Relaxed structures from a DFT study of interstitial N in GeSi (F-43m)

They can include metastable forms and reference structures, such as a clean host or a free molecule. Learned potentials proposed many of the starting structures, and made any amorphous part.

A periodic cell (Ge27NSi27, charge +1), relaxed in HSE06:
55
Lattice="-8.3202 0 8.3202 0 8.3202 8.3202 -8.3202 8.3202 0" pbc="T T T"
Ge -5.522 5.486 0.061
Ge -8.262 5.487 2.797
Ge -2.788 5.555 2.792
Ge -5.535 8.306 2.786
Si -9.686 9.691 4.119
Si -4.157 4.142 4.162
Si -6.935 6.939 4.161
Ge -8.307 2.881 5.487
Ge -0.056 5.485 5.529
Ge -11.107 5.604 5.534
Ge -5.528 5.554 5.53
Ge -8.312 8.329 5.538
Ge -2.785 8.307 5.535
Ge -11.127 11.009 5.513
Ge -5.555 11.099 5.555
Si -6.939 4.224 6.934
Si -4.156 6.937 6.937
Si -9.712 6.971 6.928
Si -6.931 9.709 6.936
Si -9.745 12.392 6.895
Si -12.522 9.691 6.953
Ge -8.32 0.736 8.313
Ge -11.151 2.88 8.337
Ge -5.491 2.881 8.302
Ge -2.792 5.483 8.262
Ge -8.32 5.6 8.321
Ge -11.103 8.328 8.328
Ge -5.534 8.326 8.313
Ge -8.318 11.082 8.322
N -8.323 15.519 8.319
Si -9.498 15.015 9.498
Si -9.704 4.223 9.705
Si -12.48 6.939 9.707
Si -6.927 6.971 9.713
Si -9.706 9.709 9.708
Si -4.118 9.691 9.691
Si -6.892 12.395 9.749
Si -12.464 12.535 9.743
Si -15.107 9.922 9.849
Ge -10.948 16.6 10.95
Ge -8.334 2.88 11.149
Ge -5.532 5.605 11.108
Ge -8.328 8.326 11.104
Ge -5.509 11.012 11.132
Ge -11.087 11.099 11.084
Si -9.702 6.937 12.485
Si -12.48 9.74 12.481
Si -6.952 9.692 12.521
Si -15.216 12.535 12.499
Si -9.747 12.537 12.459
Si -12.481 15.33 12.482
Ge -14.014 16.602 14.014
Si -9.855 9.925 15.106
Si -12.499 12.535 15.216
Si -15.461 15.014 15.468

A periodic cell (Ge27NSi27, net moment 1 μB), relaxed in HSE06:
55
Lattice="-8.3202 0 8.3202 0 8.3202 8.3202 -8.3202 8.3202 0" pbc="T T T"
Ge -5.535 5.503 0.058
Ge -8.282 5.497 2.795
Ge -2.79 5.558 2.794
Si -9.706 9.685 4.116
Si -4.162 4.143 4.167
Si -6.938 6.945 4.154
Ge -8.335 2.887 5.481
Ge -0.054 5.496 5.539
Ge -11.119 5.602 5.531
Ge -5.53 5.564 5.536
Ge -8.319 8.33 5.539
Ge -11.138 11.002 5.522
Ge -5.552 11.103 5.554
Si -6.936 4.211 6.931
Si -4.145 6.944 6.941
Si -9.72 6.965 6.93
Si -12.553 9.686 6.947
Si -6.932 9.711 6.937
Si -9.756 12.401 6.898
Ge -8.013 0.688 8.017
Ge -11.143 2.856 8.341
Ge -5.487 2.881 8.329
Ge -8.32 5.591 8.319
Ge -11.111 8.337 8.321
Ge -5.534 8.327 8.322
Ge -8.322 11.086 8.328
Ge -11.112 13.807 8.285
N -8.381 15.506 8.36
Si -9.542 15.046 9.539
Si -9.708 4.214 9.709
Si -12.483 6.947 9.711
Si -6.93 6.965 9.719
Si -9.713 9.711 9.716
Si -4.115 9.686 9.707
Si -12.469 12.541 9.74
Si -15.141 9.916 9.811
Si -6.896 12.408 9.759
Ge -10.95 16.567 10.95
Ge -8.339 2.854 11.142
Ge -5.533 5.599 11.118
Ge -13.868 8.33 11.092
Ge -8.32 8.335 11.113
Ge -5.519 11.007 11.138
Ge -11.093 11.109 11.093
Si -9.705 6.944 12.489
Si -12.478 9.732 12.485
Si -6.948 9.693 12.548
Si -15.232 12.529 12.498
Si -9.742 12.548 12.462
Si -12.463 15.342 12.459
Ge -11.083 8.332 13.874
Ge -14.016 16.549 14.011
Si -9.806 9.921 15.145
Si -12.499 12.533 15.233
Si -15.504 15.046 15.505

A periodic cell (Ge27NSi27, charge -1), relaxed in HSE06:
55
Lattice="-8.3202 0 8.3202 0 8.3202 8.3202 -8.3202 8.3202 0" pbc="T T T"
N -8.208 9.927 2.623
Ge -5.495 2.769 2.762
Ge -5.485 8.229 2.766
Ge -0.328 3.389 3.115
Si -9.421 9.603 3.875
Si -4.039 4.076 4.17
Si -6.859 6.86 4.172
Ge -8.293 2.76 5.532
Ge -5.468 5.445 5.528
Ge -11.063 5.547 5.516
Ge -8.259 8.303 5.498
Ge -11.013 10.833 5.464
Ge -13.834 8.335 5.556
Si -9.713 12.392 6.807
Si -6.905 4.138 6.941
Si -4.129 6.896 6.906
Si -9.703 6.998 6.871
Si -6.908 9.707 6.896
Si -12.571 9.779 7.008
Ge -8.283 5.623 8.227
Ge -11.073 13.758 8.24
Ge -11.037 2.775 8.317
Ge -11.109 8.345 8.277
Ge -5.495 8.328 8.274
Ge -8.306 11.091 8.27
Ge -8.308 16.535 8.257
Ge -14.03 11.021 8.476
Si -9.738 4.345 9.604
Si -9.715 15.171 9.633
Si -12.449 6.932 9.666
Si -6.9 6.972 9.67
Si -9.69 9.709 9.664
Si -4.115 9.705 9.688
Si -12.492 12.452 9.675
Si -6.904 12.451 9.68
Si -15.356 9.466 9.803
Ge -5.452 5.625 11.047
Ge -11.037 16.613 11.034
Ge -11.121 5.587 11.07
Ge -8.301 8.334 11.071
Ge -11.077 11.083 11.066
Ge -8.285 13.848 11.064
Si -12.465 9.69 12.444
Si -9.684 6.943 12.457
Si -6.895 9.707 12.461
Si -9.678 12.471 12.453
Si -15.13 12.656 12.508
Si -12.421 15.313 12.471
Ge -13.848 11.095 13.823
Ge -11.076 8.314 13.856
Ge -16.616 13.893 13.881
Si -9.664 9.689 15.247
Si -12.442 12.473 15.228
Si -15.217 15.239 15.216
Ge -13.841 13.845 16.616

A periodic cell (Ge27NSi27, charge -3), relaxed in HSE06:
55
Lattice="-8.3202 0 8.3202 0 8.3202 8.3202 -8.3202 8.3202 0" pbc="T T T"
Ge -5.547 5.537 0.131
Si -9.71 9.73 4.063
Si -4.162 4.167 4.161
Si -6.946 6.947 4.152
Ge -10.966 5.535 5.55
Ge -5.55 5.56 5.548
Ge -8.356 8.344 5.522
Ge -11.081 11.067 5.526
Ge -5.548 0.093 5.551
Ge -0.124 5.534 5.553
Ge -5.546 10.939 5.551
Si -6.936 4.167 6.938
Si -9.666 6.937 6.94
Si -4.154 6.946 6.944
Si -12.482 9.739 6.937
Si -6.941 9.651 6.941
Si -9.759 12.477 6.941
Ge -11.105 8.304 8.313
Ge -13.892 11.067 8.339
Ge -8.31 11.099 8.311
Ge -11.071 13.886 8.349
Ge -8.348 5.514 8.351
Ge -5.522 8.341 8.357
Si -9.71 4.044 9.708
Si -6.937 6.936 9.673
Si -15.356 9.729 9.708
Si -9.708 9.709 9.71
Si -4.059 9.727 9.708
Si -12.478 12.478 9.662
Si -9.711 15.354 9.707
Si -12.478 6.937 9.752
Si -6.939 12.478 9.759
Ge -5.546 5.535 10.976
Ge -11.068 5.514 11.07
Ge -13.896 8.343 11.062
Ge -8.312 8.303 11.107
Ge -11.106 11.099 11.108
Ge -5.524 11.065 11.079
Ge -8.348 13.887 11.068
Ge -16.497 11.232 11.242
Ge -11.207 16.529 11.211
Si -9.746 6.935 12.481
Si -12.476 9.651 12.478
Si -6.935 9.737 12.483
Si -9.657 12.477 12.478
Si -12.734 14.981 12.743
Si -14.963 12.749 12.775
Ge -11.062 8.341 13.896
Ge -8.336 11.066 13.893
N -13.867 13.862 13.871
Si -12.774 12.756 14.965
Si -14.998 14.982 15.005
Si -9.71 9.728 15.356
Ge -11.246 11.236 16.492
Ge -16.53 16.53 16.529

A periodic cell (Ge27NSi27, charge -2, net moment 1 μB), relaxed in HSE06:
55
Lattice="-8.3202 0 8.3202 0 8.3202 8.3202 -8.3202 8.3202 0" pbc="T T T"
Ge -5.547 5.533 0.141
Si -9.692 9.732 4.089
Si -4.161 4.163 4.16
Si -6.941 6.942 4.158
Ge -5.548 0.142 5.549
Ge -5.554 5.548 5.549
Ge -8.345 8.335 5.53
Ge -11.08 11.073 5.528
Ge -10.955 5.534 5.552
Ge -0.132 5.535 5.551
Ge -5.546 10.961 5.55
Si -6.941 4.161 6.941
Si -9.666 6.939 6.945
Si -4.16 6.939 6.939
Si -12.469 9.747 6.949
Si -6.937 9.659 6.938
Si -9.752 12.469 6.942
Ge -8.345 5.516 8.349
Ge -11.102 8.302 8.317
Ge -5.528 8.334 8.346
Ge -13.891 11.072 8.339
Ge -8.31 11.093 8.311
Ge -11.086 13.867 8.333
Si -9.71 4.058 9.71
Si -6.941 6.938 9.673
Si -15.333 9.731 9.725
Si -9.708 9.707 9.709
Si -4.084 9.731 9.69
Si -12.477 12.468 9.667
Si -9.71 15.286 9.708
Si -12.475 6.938 9.752
Si -6.941 12.469 9.753
Ge -5.547 5.535 10.965
Ge -11.072 5.516 11.075
Ge -13.89 8.336 11.072
Ge -8.316 8.303 11.103
Ge -11.106 11.092 11.107
Ge -5.526 11.071 11.079
Ge -8.333 13.867 11.085
Ge -16.507 11.244 11.232
Ge -11.156 16.587 11.157
Si -9.746 6.938 12.477
Si -12.479 9.658 12.48
Si -6.947 9.745 12.47
Si -9.664 12.468 12.476
Si -14.991 12.739 12.748
Si -12.766 14.947 12.777
Ge -11.074 8.332 13.889
Ge -8.338 11.071 13.891
N -13.864 13.891 13.872
Si -12.743 12.743 14.994
Si -14.963 14.948 14.97
Si -9.728 9.73 15.331
Ge -11.233 11.248 16.502
Ge -16.581 16.584 16.578

A periodic cell (Ge27NSi27, charge +1), relaxed in DD-RSH-CAM:
55
Lattice="-8.3202 0 8.3202 0 8.3202 8.3202 -8.3202 8.3202 0" pbc="T T T"
Ge -5.521 5.487 0.064
Ge -8.259 5.488 2.798
Ge -2.789 5.554 2.793
Ge -5.535 8.305 2.786
Si -9.687 9.689 4.114
Si -4.157 4.14 4.162
Si -6.936 6.94 4.163
Ge -8.308 2.883 5.485
Ge -0.058 5.486 5.528
Ge -11.11 5.609 5.531
Ge -5.528 5.554 5.53
Ge -8.313 8.33 5.539
Ge -2.785 8.305 5.535
Ge -11.128 11.004 5.511
Ge -5.555 11.098 5.555
Si -6.939 4.223 6.934
Si -4.158 6.938 6.937
Si -9.713 6.971 6.928
Si -6.932 9.709 6.936
Si -9.747 12.389 6.893
Si -12.526 9.688 6.952
Ge -8.32 0.733 8.313
Ge -11.153 2.881 8.337
Ge -5.49 2.883 8.302
Ge -2.792 5.484 8.259
Ge -8.321 5.6 8.321
Ge -11.103 8.329 8.327
Ge -5.534 8.327 8.315
Ge -8.318 11.083 8.323
N -8.323 15.517 8.319
Si -9.495 15.014 9.495
Si -9.704 4.222 9.704
Si -12.478 6.94 9.707
Si -6.927 6.971 9.713
Si -9.706 9.709 9.707
Si -4.114 9.688 9.693
Si -12.464 12.539 9.746
Si -15.106 9.922 9.85
Si -6.889 12.393 9.751
Ge -10.942 16.592 10.944
Ge -5.53 5.61 11.111
Ge -8.326 8.328 11.104
Ge -5.508 11.007 11.134
Ge -11.087 11.099 11.084
Ge -8.333 2.881 11.151
Si -9.702 6.939 12.483
Si -12.48 9.739 12.481
Si -6.951 9.689 12.525
Si -15.213 12.538 12.5
Si -9.75 12.54 12.457
Si -12.481 15.341 12.482
Ge -14.02 16.594 14.02
Si -9.856 9.925 15.105
Si -12.5 12.538 15.213
Si -15.464 15.014 15.471

A periodic cell (Ge27NSi27, net moment 1 μB), relaxed in DD-RSH-CAM:
55
Lattice="-8.3202 0 8.3202 0 8.3202 8.3202 -8.3202 8.3202 0" pbc="T T T"
Ge -5.533 5.503 0.059
Ge -8.28 5.498 2.795
Ge -2.791 5.558 2.795
Si -9.708 9.682 4.114
Si -4.162 4.142 4.167
Si -6.938 6.946 4.155
Ge -8.336 2.886 5.48
Ge -0.055 5.496 5.537
Ge -11.123 5.607 5.528
Ge -5.53 5.564 5.536
Ge -8.32 8.331 5.54
Ge -11.14 10.997 5.521
Ge -5.552 11.102 5.555
Si -6.936 4.21 6.931
Si -4.146 6.945 6.942
Si -9.72 6.966 6.929
Si -12.558 9.683 6.946
Si -6.933 9.712 6.938
Si -9.758 12.398 6.896
Ge -8.011 0.687 8.015
Ge -11.147 2.858 8.344
Ge -5.487 2.881 8.329
Ge -8.32 5.591 8.319
Ge -11.111 8.338 8.32
Ge -5.534 8.328 8.322
Ge -8.322 11.089 8.328
Ge -11.111 13.808 8.283
N -8.378 15.507 8.356
Si -9.536 15.049 9.533
Si -9.708 4.216 9.709
Si -12.481 6.948 9.71
Si -6.93 6.965 9.719
Si -9.712 9.712 9.715
Si -4.113 9.683 9.71
Si -12.469 12.544 9.742
Si -15.143 9.916 9.814
Si -6.893 12.406 9.761
Ge -10.944 16.56 10.944
Ge -8.343 2.856 11.146
Ge -5.53 5.605 11.121
Ge -13.868 8.329 11.092
Ge -8.318 8.336 11.113
Ge -5.517 11.002 11.141
Ge -11.093 11.108 11.093
Si -9.704 6.946 12.487
Si -12.477 9.731 12.485
Si -15.229 12.53 12.498
Si -9.745 12.551 12.461
Si -12.463 15.354 12.458
Si -6.946 9.689 12.553
Ge -11.082 8.33 13.875
Ge -14.023 16.54 14.017
Si -9.81 9.922 15.147
Si -12.498 12.534 15.23
Si -15.504 15.044 15.506

A periodic cell (Ge27NSi27, charge -1), relaxed in DD-RSH-CAM:
55
Lattice="-8.3202 0 8.3202 0 8.3202 8.3202 -8.3202 8.3202 0" pbc="T T T"
N -8.212 9.937 2.63
Ge -5.498 2.767 2.76
Ge -5.488 8.232 2.768
Ge -0.319 3.388 3.104
Si -9.418 9.601 3.873
Si -4.036 4.075 4.165
Si -6.851 6.853 4.175
Ge -8.294 2.761 5.533
Ge -5.461 5.436 5.535
Ge -8.254 8.299 5.496
Ge -11.007 10.831 5.46
Ge -13.837 8.334 5.561
Si -9.707 12.39 6.805
Si -6.907 4.136 6.946
Si -4.131 6.902 6.908
Si -9.711 7.005 6.866
Si -6.907 9.707 6.895
Si -12.574 9.784 7.009
Ge -8.283 5.633 8.221
Ge -11.079 13.749 8.233
Ge -11.036 2.773 8.316
Ge -11.114 8.344 8.28
Ge -5.498 8.329 8.277
Ge -8.302 11.09 8.274
Ge -8.31 16.538 8.26
Ge -14.038 11.016 8.484
Si -9.736 4.347 9.593
Si -9.719 15.165 9.625
Si -12.455 6.93 9.669
Si -6.901 6.973 9.67
Si -9.692 9.71 9.665
Si -4.114 9.706 9.687
Si -12.496 12.451 9.677
Si -6.905 12.458 9.683
Si -15.368 9.473 9.815
Ge -5.446 5.634 11.047
Ge -11.035 16.611 11.03
Ge -11.116 5.586 11.068
Ge -8.3 8.334 11.069
Ge -11.079 11.083 11.067
Ge -8.287 13.852 11.066
Si -12.464 9.69 12.445
Si -9.682 6.945 12.454
Si -6.897 9.707 12.463
Si -9.678 12.472 12.453
Si -15.119 12.657 12.506
Si -12.416 15.319 12.478
Ge -13.848 11.092 13.822
Ge -11.064 13.864 13.836
Ge -11.075 8.313 13.855
Ge -16.615 13.89 13.875
Si -9.665 9.689 15.246
Si -12.441 12.47 15.226
Si -15.221 15.237 15.22
Ge -13.839 13.841 16.613

A periodic cell (Ge27NSi27, charge -3), relaxed in DD-RSH-CAM:
55
Lattice="-8.3202 0 8.3202 0 8.3202 8.3202 -8.3202 8.3202 0" pbc="T T T"
Ge -5.545 5.537 0.136
Si -9.713 9.734 4.045
Si -4.163 4.167 4.161
Si -6.947 6.95 4.15
Ge -5.55 5.561 5.548
Ge -8.362 8.348 5.513
Ge -11.078 11.063 5.521
Ge -5.548 0.095 5.55
Ge -10.96 5.535 5.552
Ge -0.128 5.535 5.55
Ge -5.546 10.934 5.551
Si -6.935 4.167 6.936
Si -9.66 6.943 6.944
Si -4.153 6.948 6.945
Si -6.944 9.645 6.944
Si -12.479 9.741 6.94
Si -9.762 12.475 6.944
Ge -11.103 8.304 8.315
Ge -13.897 11.063 8.342
Ge -8.31 11.097 8.312
Ge -8.351 5.503 8.355
Ge -5.512 8.345 8.363
Ge -11.067 13.892 8.354
Si -9.709 4.023 9.708
Si -6.943 6.941 9.666
Si -15.375 9.733 9.705
Si -9.708 9.711 9.71
Si -4.04 9.729 9.71
Si -12.475 12.476 9.66
Si -9.712 15.373 9.706
Si -12.474 6.942 9.758
Si -6.942 12.477 9.762
Ge -5.549 5.537 10.971
Ge -11.064 5.503 11.066
Ge -13.906 8.348 11.056
Ge -8.313 8.304 11.105
Ge -11.106 11.097 11.109
Ge -5.518 11.061 11.076
Ge -8.354 13.894 11.062
Ge -11.219 16.514 11.225
Ge -16.483 11.243 11.256
Si -9.751 6.94 12.476
Si -12.473 9.645 12.475
Si -6.938 9.741 12.479
Si -9.653 12.475 12.474
Si -12.739 14.975 12.747
Si -14.96 12.754 12.778
Ge -11.055 8.345 13.906
Ge -8.34 11.061 13.899
N -13.867 13.861 13.871
Si -12.776 12.76 14.962
Si -14.994 14.977 15
Si -9.708 9.731 15.376
Ge -11.259 11.248 16.479
Ge -16.517 16.515 16.517

A periodic cell (Ge27NSi27, charge -2, net moment 1 μB), relaxed in DD-RSH-CAM:
55
Lattice="-8.3202 0 8.3202 0 8.3202 8.3202 -8.3202 8.3202 0" pbc="T T T"
Ge -5.546 5.535 0.146
Si -9.695 9.736 4.076
Si -4.161 4.163 4.16
Si -6.941 6.945 4.158
Ge -5.549 0.148 5.549
Ge -5.55 5.55 5.548
Ge -8.349 8.338 5.523
Ge -11.08 11.07 5.525
Ge -10.95 5.535 5.551
Ge -0.137 5.536 5.551
Ge -5.546 10.958 5.551
Si -6.937 4.164 6.939
Si -9.662 6.943 6.949
Si -4.159 6.944 6.939
Si -6.941 9.656 6.941
Si -9.754 12.466 6.945
Si -12.466 9.75 6.954
Ge -11.1 8.302 8.318
Ge -13.896 11.069 8.341
Ge -8.312 11.09 8.313
Ge -11.087 13.869 8.332
Ge -8.347 5.506 8.352
Ge -5.522 8.337 8.35
Si -9.71 4.04 9.71
Si -6.946 6.942 9.668
Si -15.348 9.734 9.724
Si -9.709 9.707 9.71
Si -4.07 9.734 9.691
Si -12.474 12.465 9.665
Si -9.71 15.29 9.707
Si -12.471 6.943 9.756
Si -6.944 12.466 9.755
Ge -5.547 5.536 10.961
Ge -11.068 5.507 11.071
Ge -13.897 8.338 11.068
Ge -8.317 8.302 11.101
Ge -11.105 11.09 11.107
Ge -5.522 11.068 11.077
Ge -8.332 13.87 11.085
Ge -16.494 11.254 11.246
Ge -11.166 16.57 11.168
Si -9.75 6.942 12.472
Si -12.477 9.655 12.477
Si -6.952 9.749 12.465
Si -9.661 12.465 12.473
Si -14.989 12.745 12.75
Si -12.771 14.944 12.783
Ge -11.068 8.336 13.895
Ge -8.339 11.068 13.897
N -13.865 13.894 13.872
Si -12.745 12.749 14.991
Si -14.958 14.945 14.965
Si -9.727 9.733 15.346
Ge -11.247 11.258 16.49
Ge -16.57 16.567 16.567

A periodic cell (Ge27NSi27, net moment 1 μB), relaxed in HSE06:
55
Lattice="-8.3202 0 8.3202 0 8.3202 8.3202 -8.3202 8.3202 0" pbc="T T T"
N -8.28 9.967 2.712
Ge -5.531 2.785 2.767
Ge -8.315 5.542 2.774
Ge -5.529 8.27 2.816
Si -9.455 9.502 3.908
Si -4.094 4.143 4.139
Si -6.877 6.853 4.2
Ge -10.947 11.01 5.403
Ge -11.088 5.558 5.542
Ge -5.53 0.045 5.56
Ge -8.323 2.782 5.559
Ge -5.496 5.457 5.579
Ge -8.259 8.276 5.553
Ge -2.784 8.338 5.561
Si -4.156 6.923 6.933
Si -9.726 6.989 6.909
Si -6.929 9.718 6.927
Si -12.501 9.784 6.948
Si -9.683 12.464 6.868
Si -6.939 4.144 6.978
Ge -11.084 2.783 8.329
Ge -13.864 5.56 8.317
Ge -8.308 5.631 8.274
Ge -5.527 8.335 8.307
Ge -11.107 8.369 8.3
Ge -8.311 11.107 8.306
Ge -11.127 13.773 8.273
Ge -8.36 16.582 8.305
Ge -14.009 11.022 8.459
Si -9.822 4.373 9.61
Si -12.503 6.998 9.676
Si -6.931 6.988 9.703
Si -9.71 9.741 9.696
Si -4.146 9.717 9.709
Si -12.528 12.458 9.714
Si -6.925 12.492 9.702
Si -9.744 15.165 9.653
Si -15.422 9.5 9.873
Ge -2.773 8.267 11.035
Ge -5.501 5.632 11.076
Ge -11.157 5.664 11.082
Ge -8.318 8.365 11.091
Ge -11.103 11.102 11.099
Ge -8.617 3.463 11.394
Si -9.704 6.989 12.478
Si -12.49 9.717 12.479
Si -6.924 9.74 12.485
Si -9.706 12.488 12.482
Si -12.458 15.305 12.498
Si -15.147 12.687 12.592
Ge -8.306 5.657 13.923
Ge -13.869 11.103 13.867
Si -9.7 9.715 15.267
Si -12.473 12.501 15.255
Si -15.226 15.314 15.274

A periodic cell (Ge27NSi27, net moment 1 μB), relaxed in DD-RSH-CAM:
55
Lattice="-8.3202 0 8.3202 0 8.3202 8.3202 -8.3202 8.3202 0" pbc="T T T"
N -8.284 9.97 2.716
Ge -5.532 2.786 2.768
Ge -8.315 5.544 2.774
Ge -5.53 8.271 2.818
Si -9.452 9.497 3.906
Si -4.089 4.14 4.139
Si -6.874 6.85 4.203
Ge -10.938 11.003 5.394
Ge -11.088 5.557 5.542
Ge -5.529 0.048 5.561
Ge -8.323 2.782 5.56
Ge -5.491 5.451 5.581
Ge -8.256 8.274 5.556
Ge -2.784 8.336 5.561
Si -4.156 6.923 6.933
Si -9.729 6.99 6.909
Si -6.929 9.719 6.929
Si -12.502 9.792 6.948
Si -9.682 12.462 6.862
Si -6.937 4.143 6.979
Ge -11.084 2.782 8.329
Ge -13.865 5.559 8.318
Ge -8.305 5.632 8.273
Ge -5.526 8.335 8.307
Ge -0.043 8.263 8.306
Ge -11.109 8.372 8.298
Ge -8.311 11.109 8.306
Ge -11.128 13.767 8.268
Ge -14.016 11.017 8.465
Si -9.821 4.373 9.607
Si -12.506 7.002 9.673
Si -6.932 6.989 9.703
Si -9.711 9.742 9.696
Si -4.147 9.718 9.709
Si -12.53 12.457 9.713
Si -6.926 12.493 9.703
Si -9.747 15.162 9.65
Si -15.43 9.504 9.881
Ge -2.776 8.266 11.033
Ge -5.5 5.634 11.073
Ge -11.158 5.665 11.081
Ge -8.318 8.366 11.09
Ge -11.103 11.102 11.099
Ge -8.62 3.461 11.396
Si -9.703 6.988 12.477
Si -12.489 9.717 12.479
Si -6.925 9.74 12.484
Si -9.705 12.489 12.482
Si -12.459 15.306 12.501
Si -15.144 12.687 12.591
Ge -8.305 5.659 13.923
Ge -13.868 11.102 13.866
Si -9.7 9.715 15.266
Si -12.473 12.501 15.255
Si -15.224 15.317 15.276
